Relaxed structures: ScGa3Al2N6

A uniaxial stress strained ScGa3Al2N6 along [100]. Positive strain is tensile. Indices refer to the conventional cell of the ordered crystal (Cm). The atoms and the rest of the lattice relaxed, so that the only stress is the imposed one.

ScGa3Al2N6 (Cm), -0.75% uniaxial strain along [100], relaxed in PBE (VASP):
{"group": "Cm", "cell": {"a": 11.723, "b": 3.239, "c": 7.7, "beta": 104.36}, "sites": [["Al", "2a", 0.2189, 0.5, 0.9372], ["Al", "2a", 0.2755, 0.5, 0.5605], ["Ga", "2a", 0.0591, 0, 0.6159], ["Ga", "2a", 0.1156, 0, 0.2233], ["Ga", "2a", 0.4411, 0, 0.8838], ["N", "2a", 0.097, 0.5, 0.0671], ["N", "2a", 0.1543, 0.5, 0.6872], ["N", "2a", 0.2612, 0, 0.421], ["N", "2a", 0.3072, 0, 0.9991], ["N", "2a", 0.4256, 0.5, 0.7325], ["N", "2a", 0.4944, 0.5, 0.3569], ["Sc", "2a", 0.3902, 0, 0.2754]]}

ScGa3Al2N6 (Cm), +0.75% uniaxial strain along [100], relaxed in PBE (VASP):
{"group": "Cm", "cell": {"a": 11.9, "b": 3.229, "c": 7.669, "beta": 104.59}, "sites": [["Al", "2a", 0.2192, 0.5, 0.938], ["Al", "2a", 0.2749, 0.5, 0.5611], ["Ga", "2a", 0.0588, 0, 0.6162], ["Ga", "2a", 0.1153, 0, 0.2236], ["Ga", "2a", 0.4414, 0, 0.8846], ["N", "2a", 0.0975, 0.5, 0.0658], ["N", "2a", 0.1543, 0.5, 0.6868], ["N", "2a", 0.2606, 0, 0.4203], ["N", "2a", 0.3081, 0, 0.9994], ["N", "2a", 0.4255, 0.5, 0.7313], ["N", "2a", 0.4945, 0.5, 0.3556], ["Sc", "2a", 0.3898, 0, 0.2771]]}

ScGa3Al2N6 (Cm), +1.5% uniaxial strain along [100], relaxed in PBE (VASP):
{"group": "Cm", "cell": {"a": 11.989, "b": 3.225, "c": 7.653, "beta": 104.69}, "sites": [["Al", "2a", 0.2193, 0.5, 0.9384], ["Al", "2a", 0.2747, 0.5, 0.5614], ["Ga", "2a", 0.0587, 0, 0.6164], ["Ga", "2a", 0.1152, 0, 0.2238], ["Ga", "2a", 0.4416, 0, 0.885], ["N", "2a", 0.0977, 0.5, 0.0652], ["N", "2a", 0.1544, 0.5, 0.6866], ["N", "2a", 0.2603, 0, 0.42], ["N", "2a", 0.3085, 0, 0.9996], ["N", "2a", 0.4254, 0.5, 0.7307], ["N", "2a", 0.4946, 0.5, 0.355], ["Sc", "2a", 0.3897, 0, 0.278]]}

ScGa3Al2N6 (Cm), +1.5% uniaxial strain along [100], other dimensions held, relaxed in PBE (VASP):
{"group": "Cm", "cell": {"a": 11.989, "b": 3.234, "c": 7.692, "beta": 104.68}, "sites": [["Al", "2a", 0.2193, 0.5, 0.9381], ["Al", "2a", 0.2748, 0.5, 0.5613], ["Ga", "2a", 0.0587, 0, 0.6162], ["Ga", "2a", 0.1152, 0, 0.2238], ["Ga", "2a", 0.4415, 0, 0.8847], ["N", "2a", 0.0977, 0.5, 0.0654], ["N", "2a", 0.1545, 0.5, 0.6868], ["N", "2a", 0.2604, 0, 0.4201], ["N", "2a", 0.3084, 0, 0.9997], ["N", "2a", 0.4254, 0.5, 0.7309], ["N", "2a", 0.4945, 0.5, 0.3553], ["Sc", "2a", 0.3896, 0, 0.2777]]}
